Crystal record: Ta3Te2Se4 (Cm)

Ta3Te2Se4 was modelled from IrTe2 (C2/m) by replacing 66.7% of the Te by Se in an ordered pattern, then replacing Ir by Ta.

Method
Structure relaxed by r2SCAN in the program VASP. Relaxed separately: PBEsol (VASP) and the machine-learned potential MACE-MPA-0.

Computing times, on virtual CPUs of a shared Intel Xeon server
Method | k-points | One run
r2SCAN (VASP) | 8×6×8 | not given
r2SCAN (GPAW) | 8×6×8 | 16 min on 8 CPUs
PBEsol (VASP) | 8×6×8 | not given
SCAN (GPAW) | 8×6×8 | 17 min on 8 CPUs
MACE-MPA-0 | n/a | under 1 s on 1 CPU
One run is the wall time to compute the 9-atom cell from scratch, at fixed geometry with those k-points, plus any analysis of its bands, orbitals and charges, which differs between methods.

The cell's proportions changed by 34% as it relaxed. The density of states is a broadened average over interpolated bands, and can be 20% or more from the value at the Fermi level itself. A review of the runs doubts the density of states, as the average over energy may be far from the value at the Fermi level itself, and can even change the other way.

Structure
The crystal is monoclinic, Cm (No. 8), with a = 19.156 Å, b = 3.551 Å, c = 6.209 Å, β = 92.6°. Its sites are Se 2a (0.1140, 0, 0.747), 2a (0.8873, 0, 0.242), 2a (0.5557, 0, 0.238), 2a (0.7795, 0, 0.731); Te 2a (0.2183, 0, 0.309), 2a (0.4440, 0, 0.756); Ta 2a (0.0031, 0, 0.480), 2a (0.6798, 0, 0.986), 2a (0.3182, 0, 0.013).

Properties
Method | Formation energy (eV/atom) | Volume per atom (Å³) | Bulk modulus (GPa) | Density of states at E_F (states/eV per atom)
r2SCAN | −0.627 | 23.44 | n/a | 0.40
PBEsol | −0.560 | 22.05 | n/a | 0.48
MACE-MPA-0 | −0.548 | 24.01 | 46 | n/a

It has no band gap in r2SCAN, and the states at the Fermi level are mainly Ta d.

Stability
At 0 K, MACE-MPA-0 finds no imaginary vibration in a supercell of 72 atoms.